Crystal record: Fe3Ni4 (R-3m)

The starting structure is that of Ni (Fm-3m), with 3/7 of the Ni replaced by Fe in one ordered arrangement.

Method
We optimised the atoms and lattice with plane-wave PBEsol, keeping the symmetry. We then ran r2SCAN on the result. For comparison we relaxed it with the machine-learned potential MACE-MPA-0.

Computing times, on virtual CPUs of a shared Intel Xeon (Granite Rapids) server
Method | k-points | One run
PBEsol | 16×16×16 | 72 s on 16 CPUs
r2SCAN | 16×16×16 | 83 s on 12 CPUs
MACE-MPA-0 | n/a | under 1 s on 1 CPU
One run is the wall time to compute the 7-atom cell from scratch, at fixed geometry with those k-points, plus any analysis of its bands, orbitals and charges, which differs between methods.

The density of states is a broadened average over interpolated bands, and can be 20% or more from the value at the Fermi level itself. Bulk Fe3Ni4 was computed with parallel spins. At its relaxed geometry under PBEsol, the lower of two antiparallel starts ends within 15 meV per magnetic atom, so the true order is left open.

Structure
data_Fe3Ni4
_symmetry_space_group_name_H-M 'R-3m'
_symmetry_Int_Tables_number 166
_cell_length_a 2.47
_cell_length_b 2.47
_cell_length_c 42.586
_cell_angle_alpha 90
_cell_angle_beta 90
_cell_angle_gamma 120
loop_
_atom_site_label
_atom_site_fract_x
_atom_site_fract_y
_atom_site_fract_z
Fe1 0 0 0
Fe2 0 0 0.429
Ni1 0 0 0.2856
Ni2 0 0 0.1428

Stability
At 0 K, MACE-MPA-0 finds no imaginary vibration at the zone centre.

Properties
Property | Method and value
Bulk modulus (GPa) | MACE-MPA-0 gives 174
Density of states within 0.4 eV of E_F (states/eV per atom) | PBEsol gives 1.08, r2SCAN gives 0.82